Cu2TlAlSe3S (P1)

Cu2TlAlSe3S was derived from Cu2TlAlSe4 (I-4) by replacing 25% of the Se by S in an ordered pattern.

How was it computed?
r2SCAN: meta-GGA DFT (our DFT code), gave the structure
G0W0@r2SCAN: many-body GW (VASP), at the r2SCAN geometry
PBEsol: plane-wave DFT (our DFT code), relaxed for itself

Computing times, on virtual CPUs of a shared AMD EPYC server
Method | k-points | One run
r2SCAN (our DFT code) | 6×6×6 | 3.3 min on 1 CPU
PBEsol (our DFT code) | 6×6×6 | 2.3 min on 1 CPU
r2SCAN+SOC (our DFT code) | 6×6×6 | 2 min on 4 CPUs
TASK (GPAW) | 6×6×6 | not given
HSE06 (our DFT code) | 3×3×3 | 1.9 min on 1 CPU
HSEsol (VASP) | 3×3×3 | not given
G0W0@r2SCAN (VASP) | 3×3×3 | not given
One run is the wall time to compute the 8-atom cell from scratch, at fixed geometry with those k-points, plus any analysis of its bands, orbitals and charges, which differs between methods. Semilocal runs correct the energies, forces and stresses of HSE06 (our DFT code) and HSEsol (VASP) for a coarse k-mesh, and a single run's time leaves them out.

The G0W0@r2SCAN gap is rough, as its basis and k-mesh aren't fully converged. Spin-orbit coupling is left out of the properties listed below, though the crystal holds Tl. The formation energy's elemental references include the S8 molecule.

What does the calculation predict?
Band gap (eV): r2SCAN gives 0.15, G0W0@r2SCAN gives 0.28, PBEsol gives 0.02
Formation energy (eV/atom): r2SCAN gives −0.549, PBEsol gives −0.427
Volume per atom (Å³): r2SCAN gives 22.71, PBEsol gives 22.26
Bulk modulus (GPa): PBEsol gives 66
Shear modulus (GPa): PBEsol gives 24

The r2SCAN gap is so narrow that the bands may be crossed or inverted. The hybrid HSEsol in the program VASP disagrees on the band gap, giving 0.96 eV. The hybrid HSE06 in our DFT code disagrees on the band gap, giving 0.96 eV.

What is known of its stability?
At 0 K, r2SCAN finds no imaginary vibration at the zone centre.

Where are the atoms?
The crystal is triclinic (P1). Its primitive cell in POSCAR format:
Cu2TlAlSe3S
1.0
-2.8501 2.8278 5.6669
2.8238 -2.8455 5.6626
2.8395 2.8348 -5.6757
Al Cu S Se Tl
1 2 1 3 1
Direct
0.7412 0.2362 0.4829
0.494 0.5194 0.9973
0.262 0.7545 0.5277
0.4085 0.8692 0.0072
0.1382 0.136 0.5445
0.8615 0.4033 0.9946
0.5907 0.5869 0.4479
0.004 0.9946 0.9978